Relaxed structures: MgZn7O8

In MgZn7O8, one Zn atom in 14 (site 2 of 2) was replaced by Al, Cu or Ga. All runs used one cell of 32 atoms, in which the atoms and the lattice relaxed.

MgZn7O8 (I-4m2), relaxed in PBEsol (VASP):
{"group": "I-4m2", "cell": {"a": 6.448, "c": 9.114}, "sites": [["Mg", "2a", 0, 0, 0], ["O", "8i", 0, 0.2488, 0.8757], ["O", "8i", 0, 0.2501, 0.3748], ["Zn", "2b", 0, 0, 0.5], ["Zn", "4f", 0, 0.5, 0.501], ["Zn", "8h", 0.2488, 0.2512, 0.75]]}

MgZn7O8 (I-4m2), relaxed in GAM (VASP):
{"group": "I-4m2", "cell": {"a": 6.607, "c": 9.331}, "sites": [["Mg", "2a", 0, 0, 0], ["O", "8i", 0, 0.2463, 0.8766], ["O", "8i", 0, 0.2503, 0.3751], ["Zn", "2b", 0, 0, 0.5], ["Zn", "4f", 0, 0.5, 0.5014], ["Zn", "8h", 0.2492, 0.2508, 0.75]]}

Al substituting for Zn (site 2 of 2) in MgZn7O8 (I-4m2), 1 in 14, relaxed in PBEsol (VASP):
{"group": "P-4m2", "cell": {"a": 6.451, "c": 9.096}, "sites": [["Al", "1d", 0, 0, 0.5], ["Mg", "1a", 0, 0, 0], ["Mg", "1c", 0.5, 0.5, 0.5], ["O", "4j", 0, 0.2296, 0.3865], ["O", "4j", 0, 0.248, 0.875], ["O", "4k", 0.2482, 0.5, 0.1284], ["O", "4k", 0.2507, 0.5, 0.6224], ["Zn", "1b", 0.5, 0.5, 0], ["Zn", "2g", 0, 0.5, 0.5015], ["Zn", "2g", 0, 0.5, 0.999], ["Zn", "8l", 0.2477, 0.2527, 0.7498]]}

Al substituting for Zn (site 2 of 2) in MgZn7O8 (I-4m2), 1 in 14, relaxed in GAM (VASP):
{"group": "P-4m2", "cell": {"a": 6.605, "c": 9.311}, "sites": [["Al", "1d", 0, 0, 0.5], ["Mg", "1a", 0, 0, 0], ["Mg", "1c", 0.5, 0.5, 0.5], ["O", "4j", 0, 0.2254, 0.389], ["O", "4j", 0, 0.2457, 0.8761], ["O", "4k", 0.248, 0.5, 0.1292], ["O", "4k", 0.2531, 0.5, 0.6212], ["Zn", "1b", 0.5, 0.5, 0], ["Zn", "2g", 0, 0.5, 0.5027], ["Zn", "2g", 0, 0.5, 0.9995], ["Zn", "8l", 0.2471, 0.2522, 0.7491]]}

Al substituting for Zn (site 2 of 2) in MgZn7O8 (I-4m2), 1 in 14, relaxed in r2SCAN (VASP):
{"group": "P-4m2", "cell": {"a": 6.453, "c": 9.095}, "sites": [["Al", "1d", 0, 0, 0.5], ["Mg", "1a", 0, 0, 0], ["Mg", "1c", 0.5, 0.5, 0.5], ["O", "4j", 0, 0.2283, 0.3873], ["O", "4j", 0, 0.2471, 0.8751], ["O", "4k", 0.2479, 0.5, 0.1285], ["O", "4k", 0.2513, 0.5, 0.6221], ["Zn", "1b", 0.5, 0.5, 0], ["Zn", "2g", 0, 0.5, 0.5013], ["Zn", "2g", 0, 0.5, 0.9985], ["Zn", "8l", 0.2478, 0.2523, 0.7497]]}

Cu substituting for Zn (site 2 of 2) in MgZn7O8 (I-4m2), 1 in 14, spin-polarized, relaxed in PBEsol (VASP):
{"group": "P-4m2", "cell": {"a": 6.45, "c": 9.091}, "sites": [["Cu", "1d", 0, 0, 0.5], ["Mg", "1a", 0, 0, 0], ["Mg", "1c", 0.5, 0.5, 0.5], ["O", "4j", 0, 0.2486, 0.8753], ["O", "4j", 0, 0.2516, 0.3757], ["O", "4k", 0.2497, 0.5, 0.1252], ["O", "4k", 0.2515, 0.5, 0.6247], ["Zn", "1b", 0.5, 0.5, 0], ["Zn", "2g", 0, 0.5, 0.502], ["Zn", "2g", 0, 0.5, 0.9987], ["Zn", "8l", 0.2487, 0.2502, 0.7493]]}

Cu substituting for Zn (site 2 of 2) in MgZn7O8 (I-4m2), 1 in 14, spin-polarized, relaxed in GAM (VASP):
{"group": "P-4m2", "cell": {"a": 6.607, "c": 9.329}, "sites": [["Cu", "1d", 0, 0, 0.5], ["Mg", "1a", 0, 0, 0], ["Mg", "1c", 0.5, 0.5, 0.5], ["O", "4j", 0, 0.2461, 0.8763], ["O", "4j", 0, 0.2532, 0.3749], ["O", "4k", 0.2497, 0.5, 0.1248], ["O", "4k", 0.2541, 0.5, 0.6237], ["Zn", "1b", 0.5, 0.5, 0], ["Zn", "2g", 0, 0.5, 0.5027], ["Zn", "2g", 0, 0.5, 0.9983], ["Zn", "8l", 0.2491, 0.2505, 0.7497]]}

Cu substituting for Zn (site 2 of 2) in MgZn7O8 (I-4m2), 1 in 14, spin-polarized, relaxed in r2SCAN (VASP):
{"group": "P-4m2", "cell": {"a": 6.495, "c": 8.97}, "sites": [["Cu", "1d", 0, 0, 0.5], ["Mg", "1a", 0, 0, 0], ["Mg", "1c", 0.5, 0.5, 0.5], ["O", "4j", 0, 0.2464, 0.874], ["O", "4j", 0, 0.2545, 0.3801], ["O", "4k", 0.2481, 0.5, 0.1244], ["O", "4k", 0.2544, 0.5, 0.6262], ["Zn", "1b", 0.5, 0.5, 0], ["Zn", "2g", 0, 0.5, 0.5074], ["Zn", "2g", 0, 0.5, 0.9958], ["Zn", "8l", 0.2482, 0.2503, 0.2515]]}

Ga substituting for Zn (site 2 of 2) in MgZn7O8 (I-4m2), 1 in 14, relaxed in PBEsol (VASP):
{"group": "P-4m2", "cell": {"a": 6.467, "c": 9.122}, "sites": [["Ga", "1d", 0, 0, 0.5], ["Mg", "1a", 0, 0, 0], ["Mg", "1c", 0.5, 0.5, 0.5], ["O", "4j", 0, 0.2391, 0.3809], ["O", "4j", 0, 0.2483, 0.8754], ["O", "4k", 0.2488, 0.5, 0.1267], ["O", "4k", 0.2512, 0.5, 0.6233], ["Zn", "1b", 0.5, 0.5, 0], ["Zn", "2g", 0, 0.5, 0.503], ["Zn", "2g", 0, 0.5, 0.9991], ["Zn", "8l", 0.2485, 0.254, 0.7514]]}

Ga substituting for Zn (site 2 of 2) in MgZn7O8 (I-4m2), 1 in 14, relaxed in GAM (VASP):
{"group": "P-4m2", "cell": {"a": 6.626, "c": 9.349}, "sites": [["Ga", "1d", 0, 0, 0.5], ["Mg", "1a", 0, 0, 0], ["Mg", "1c", 0.5, 0.5, 0.5], ["O", "4j", 0, 0.238, 0.3819], ["O", "4j", 0, 0.246, 0.8767], ["O", "4k", 0.2489, 0.5, 0.1268], ["O", "4k", 0.2537, 0.5, 0.6225], ["Zn", "1b", 0.5, 0.5, 0], ["Zn", "2g", 0, 0.5, 0.5041], ["Zn", "2g", 0, 0.5, 0.9994], ["Zn", "8l", 0.2484, 0.2537, 0.7514]]}

Ga substituting for Zn (site 2 of 2) in MgZn7O8 (I-4m2), 1 in 14, relaxed in r2SCAN (VASP):
{"group": "P-4m2", "cell": {"a": 6.466, "c": 9.139}, "sites": [["Ga", "1d", 0, 0, 0.5], ["Mg", "1a", 0, 0, 0], ["Mg", "1c", 0.5, 0.5, 0.5], ["O", "4j", 0, 0.2388, 0.3811], ["O", "4j", 0, 0.2475, 0.8756], ["O", "4k", 0.2488, 0.5, 0.1266], ["O", "4k", 0.2519, 0.5, 0.623], ["Zn", "1b", 0.5, 0.5, 0], ["Zn", "2g", 0, 0.5, 0.5029], ["Zn", "2g", 0, 0.5, 0.999], ["Zn", "8l", 0.2488, 0.2539, 0.7513]]}
